Relaxed structures: HfSnSe2Te2

Sheets with different numbers of (100) layers were taken from layered HfSnSe2Te2, stacked as in the bulk. Indices refer to the conventional cell of the ordered crystal (Pm). On the hexagonal axes of the simpler crystal in which Sn and Hf aren't told apart, (100) is of the type {0001}. Each sheet stands free in vacuum, and its atoms and in-plane lattice relaxed.

HfSnSe2Te2 (Pm), relaxed in LDA (SIESTA):
{"group": "Pm", "cell": {"a": 6.356, "b": 3.791, "c": 6.908, "beta": 90.6}, "sites": [["Hf", "1a", 0.9547, 0, 0.9971], ["Se", "1a", 0.7469, 0, 0.6701], ["Se", "1b", 0.7458, 0.5, 0.1646], ["Sn", "1b", 0.0099, 0.5, 0.5103], ["Te", "1a", 0.2737, 0, 0.3005], ["Te", "1b", 0.269, 0.5, 0.8574]]}

A sheet of HfSnSe2Te2 (Pm), 1 layer, relaxed in LDA (SIESTA):
6
Lattice="6.892 0 0 0 3.7936 0 0 0 16.3799" pbc="T T F"
Te 1.99 0 6.49
Te 5.925 1.897 6.568
Sn 3.497 1.897 8.137
Hf 0.001 0 8.599
Se 4.61 0 9.806
Se 1.207 1.897 9.882

A sheet of HfSnSe2Te2 (Pm), 2 layers, relaxed in LDA (SIESTA):
12
Lattice="6.9072 0 0 0 3.786 0 0 0 22.8401" pbc="T T F"
Te 1.999 0 6.541
Te 5.913 1.893 6.592
Sn 3.507 1.893 8.187
Hf 6.878 0 8.611
Se 4.616 0 9.878
Se 1.172 1.893 9.906
Te 2.111 0 12.92
Te 5.996 1.893 12.973
Sn 3.588 1.893 14.58
Hf 0.079 0 14.994
Se 4.708 0 16.237
Se 1.263 1.893 16.301
